Tetragonal GdRh2As2 from first principles

The starting structure is that of PrRh2P2 (P4/nmm), with Pr replaced by Gd, and P replaced by As.

Method
VASP relaxed the atoms and the lattice in PBE+U, with PBE PAW potentials (As, Rh_pv, Gd), a 520 eV cutoff, Gaussian smearing of 0.1 eV, U = 6 eV on Gd f and 6×6×3 k-points along the computed cell's own vectors. The spins are collinear and spin–orbit coupling is left out, so no moment has an orbital part. An atom's moment is the part within a sphere round it, so the atoms' moments needn't add up to the cell's. In a test, a search of spin orders like the one below ended with antiparallel spins for three in four known antiferromagnets, and with parallel ones for seven in eight ferromagnets.

Computing times, on virtual CPUs of a shared server
Method | k-points | Work | Runs | Total CPU time
PBE+U (VASP) | 6×6×3 | 1 cell of 10 atoms, relaxed | 8 | 24 h
A total includes any relaxation, mostly from another method's geometry, and further runs for band edges, spin states, other properties or references, whose cells and meshes can differ.

The PBE+U formation energy is against the pure elements, each relaxed by the same method, and has no fitted corrections. In a test on known compounds, such values lay typically 0.05 eV per atom from measured enthalpies, and over 0.18 in one case of ten. It doesn't show whether the crystal is stable against other compounds.

Results
Net spin moment of the 10-atom cell: PBE+U gives 14.31 μB
Formation energy: PBE+U gives −0.865 eV/atom
Volume: PBE+U gives 18.15 Å³ per atom

In PBE+U the state given has parallel spins, and no gap or one of under 0.1 eV. Its spins started with sizes of 7 μB on Gd. The crystal was first relaxed from a start with parallel spins, and two other patterns of signs were then tried at that geometry. The first state is the one given. The nearest other had antiparallel spins that cancel, and lay within 1 meV per atom of Gd of it, above or below. So small a difference leaves the true order open. The relaxation kept the symmetry of the atoms and their starting spins. Any distortions of under 0.02 Å were then averaged out.

Structure
The crystal is tetragonal (P4/nmm). Its 10-atom cell in JSON:
{"lattice_angstrom": [[4.2458, 0.0, 0.0], [0.0, 4.2458, 0.0], [0.0, 0.0, 10.07]], "species": ["As", "As", "As", "As", "Rh", "Rh", "Rh", "Rh", "Gd", "Gd"], "fractional": [[0.0, 0.0, 0.5], [0.5, 0.5, 0.5], [0.0, 0.5, 0.8628], [0.5, 0.0, 0.1372], [0.0, 0.0, 0.0], [0.5, 0.5, 0.0], [0.0, 0.5, 0.6242], [0.5, 0.0, 0.3758], [0.0, 0.5, 0.2519], [0.5, 0.0, 0.7481]]}

Spin moments in μB, in the same order of atoms:
PBE+U: −0.01 −0.01 −0.01 −0.01 0.02 0.02 −0.04 −0.04 6.90 6.90